Relaxed structures: La2CuSi2

Films of La2CuSi2 with (010) faces were cut to different thicknesses. Each has the bulk's composition, and bare surfaces. Indices refer to the conventional cell of the ordered crystal (C2/m). The in-plane lattice was held at the bulk's, and all atoms relaxed.

La2CuSi2 (C2/m), relaxed in r2SCAN:
{"group": "C2/m", "cell": {"a": 11.228, "b": 4.263, "c": 10.844, "beta": 118.43}, "sites": [["Cu", "4i", 0.0446, 0.5, 0.8105], ["La", "4i", 0.1208, 0, 0.417], ["La", "4i", 0.2151, 0.5, 0.1464], ["Si", "4i", 0.0322, 0, 0.9094], ["Si", "4i", 0.0972, 0.5, 0.6172]]}

La2CuSi2 (C2/m), relaxed in PBEsol:
{"group": "C2/m", "cell": {"a": 11.041, "b": 4.194, "c": 10.758, "beta": 118.69}, "sites": [["Cu", "4i", 0.0473, 0.5, 0.8112], ["La", "4i", 0.123, 0, 0.4172], ["La", "4i", 0.2152, 0.5, 0.1467], ["Si", "4i", 0.0316, 0, 0.9086], ["Si", "4i", 0.0991, 0.5, 0.6178]]}

The (010) surface of La2CuSi2 (C2/m), 4.2 Å film, relaxed in r2SCAN:
20
Lattice="10.844 -0.0012 0 -5.3425 9.8764 0 0 0 15.0969" pbc="T T F"
La 4.593 3.533 6.14
La 0.909 6.342 6.14
La 0.311 2.061 6.565
Si -1.538 4.615 6.608
Si 7.039 5.26 6.608
La 5.19 7.814 6.565
Cu 8.198 0.306 6.775
Cu -2.697 9.57 6.775
Si 6.039 0.99 7.268
Si -0.537 8.885 7.268
Si 2.134 3.947 7.828
Si 3.368 5.928 7.828
Cu -0.026 4.631 8.322
Cu 5.527 5.244 8.322
Si 9.71 0.322 8.488
La 7.862 2.876 8.532
La -2.36 6.999 8.532
Si -4.209 9.553 8.488
La 3.58 1.404 8.957
La 1.921 8.472 8.957

The (010) surface of La2CuSi2 (C2/m), 4.2 Å film, relaxed in PBEsol:
20
Lattice="10.7577 -0.0007 0 -5.2996 9.6866 0 0 0 15.0969" pbc="T T F"
La 4.499 3.48 6.155
La 0.959 6.206 6.155
La 0.301 2.017 6.59
Si -1.503 4.562 6.598
Si 6.961 5.124 6.598
La 5.158 7.668 6.59
Cu 8.148 0.307 6.748
Cu -2.689 9.379 6.748
Si 5.994 0.992 7.211
Si -0.536 8.694 7.211
Si 2.113 3.85 7.886
Si 3.345 5.836 7.886
Cu -0.04 4.536 8.349
Cu 5.498 5.15 8.349
Si 9.611 0.28 8.498
La 7.807 2.825 8.507
La -2.349 6.861 8.507
Si -4.153 9.406 8.498
La 3.609 1.362 8.942
La 1.85 8.323 8.942

The (010) surface of La2CuSi2 (C2/m), 6.3 Å film, relaxed in r2SCAN:
30
Lattice="10.844 -0.0012 0 -5.3425 9.8764 0 0 0 17.1938" pbc="T T F"
La 4.534 3.742 6.406
La 0.967 6.134 6.406
Si 6.123 0.929 6.464
Si -1.564 4.502 6.541
Si 7.065 5.373 6.541
Si -0.621 8.947 6.464
La 0.335 2.146 6.622
La 5.166 7.729 6.622
Cu 8.383 0.47 6.7
Cu -2.881 9.405 6.7
Si 9.705 0.26 8.597
La 3.93 1.286 8.597
La 7.651 2.836 8.597
Si 2.031 3.947 8.597
Cu -0.325 4.498 8.597
Cu 5.827 5.377 8.597
Si 3.47 5.928 8.597
La -2.149 7.04 8.597
La 1.572 8.589 8.597
Si -4.203 9.615 8.597
Cu 8.383 0.47 10.494
Cu -2.881 9.405 10.494
La 0.335 2.146 10.572
La 5.166 7.729 10.572
Si 6.123 0.929 10.73
Si -1.564 4.502 10.653
Si 7.065 5.373 10.653
Si -0.621 8.947 10.73
La 4.534 3.742 10.787
La 0.967 6.134 10.787

The (010) surface of La2CuSi2 (C2/m), 6.3 Å film, relaxed in PBEsol:
30
Lattice="10.7577 -0.0007 0 -5.2996 9.6866 0 0 0 17.1938" pbc="T T F"
Si 6.063 0.939 6.539
La 4.442 3.674 6.456
La 1.016 6.012 6.456
Si -0.605 8.747 6.539
La 0.363 2.082 6.639
Si -1.538 4.423 6.553
Si 6.996 5.263 6.553
La 5.095 7.604 6.639
Cu 8.33 0.494 6.687
Cu -2.872 9.191 6.687
Si 9.624 0.268 8.597
La 3.86 1.264 8.597
La 7.604 2.775 8.597
Si 2.009 3.856 8.597
Cu -0.325 4.392 8.597
Cu 5.784 5.294 8.597
Si 3.45 5.829 8.597
La -2.146 6.911 8.597
La 1.598 8.422 8.597
Si -4.166 9.418 8.597
Cu 8.33 0.494 10.507
Cu -2.872 9.191 10.507
La 0.363 2.082 10.555
Si -1.538 4.423 10.641
Si 6.996 5.263 10.641
La 5.095 7.604 10.555
Si 6.063 0.939 10.655
La 4.442 3.674 10.738
La 1.016 6.012 10.738
Si -0.605 8.747 10.655

The (010) surface of La2CuSi2 (C2/m), 8.4 Å film, relaxed in r2SCAN:
40
Lattice="10.844 -0.0012 0 -5.3425 9.8764 0 0 0 19.2908" pbc="T T F"
La 4.566 3.669 6.254
La 0.935 6.206 6.254
Si 6.148 0.927 6.537
Si -1.547 4.558 6.535
Si 7.049 5.317 6.535
Si -0.647 8.948 6.537
La 0.253 2.089 6.599
La 5.248 7.787 6.599
Cu 8.383 0.387 6.725
Cu -2.881 9.489 6.725
Si 2.051 3.947 8.253
Si 3.45 5.928 8.253
Si 9.686 0.304 8.642
La 7.659 2.81 8.573
Cu -0.324 4.462 8.554
Cu 5.825 5.413 8.554
La -2.157 7.066 8.573
Si -4.184 9.571 8.642
La 3.929 1.182 8.723
La 1.573 8.693 8.723
La 4.244 3.755 10.568
Si -1.513 4.633 10.649
Si 7.015 5.242 10.649
La 1.257 6.12 10.568
Cu 8.496 0.475 10.737
La 0.514 2.127 10.718
La 4.987 7.748 10.718
Cu -2.995 9.4 10.737
Si 6.122 0.99 11.037
Si -0.62 8.885 11.037
Cu -0.21 4.55 12.565
Cu 5.711 5.325 12.565
La 7.919 2.848 12.692
La -2.418 7.027 12.692
Si 9.72 0.379 12.756
Si 2.024 4.01 12.754
Si 3.477 5.865 12.754
Si -4.218 9.497 12.756
La 3.606 1.268 13.037
La 1.895 8.607 13.037

The (010) surface of La2CuSi2 (C2/m), 8.4 Å film, relaxed in PBEsol:
40
Lattice="10.7577 -0.0007 0 -5.2996 9.6866 0 0 0 19.2908" pbc="T T F"
La 4.457 3.624 6.32
La 1.001 6.062 6.32
Si 6.075 0.943 6.598
La 0.286 2.034 6.634
Si -1.517 4.488 6.553
Si 6.975 5.198 6.553
La 5.173 7.651 6.634
Si -0.617 8.743 6.598
Cu 8.318 0.41 6.727
Cu -2.86 9.276 6.727
Si 2.034 3.848 8.328
Si 3.424 5.838 8.328
La 7.606 2.757 8.583
Cu -0.324 4.331 8.57
Cu 5.782 5.354 8.57
La -2.148 6.929 8.583
Si 9.606 0.293 8.659
La 3.862 1.166 8.729
La 1.596 8.52 8.729
Si -4.148 9.393 8.659
La 4.246 3.676 10.561
Si -1.498 4.549 10.632
Si 6.956 5.137 10.632
La 1.212 6.01 10.561
Cu 8.432 0.511 10.721
La 0.502 2.086 10.708
La 4.957 7.6 10.708
Cu -2.973 9.175 10.721
Si 6.074 0.995 10.963
Si -0.615 8.691 10.963
Cu -0.21 4.433 12.564
Cu 5.668 5.253 12.564
Si 9.625 0.354 12.738
La 7.822 2.808 12.657
Si 2.033 3.899 12.693
Si 3.425 5.787 12.693
La -2.364 6.878 12.657
Si -4.167 9.331 12.738
La 3.651 1.218 12.971
La 1.807 8.468 12.971
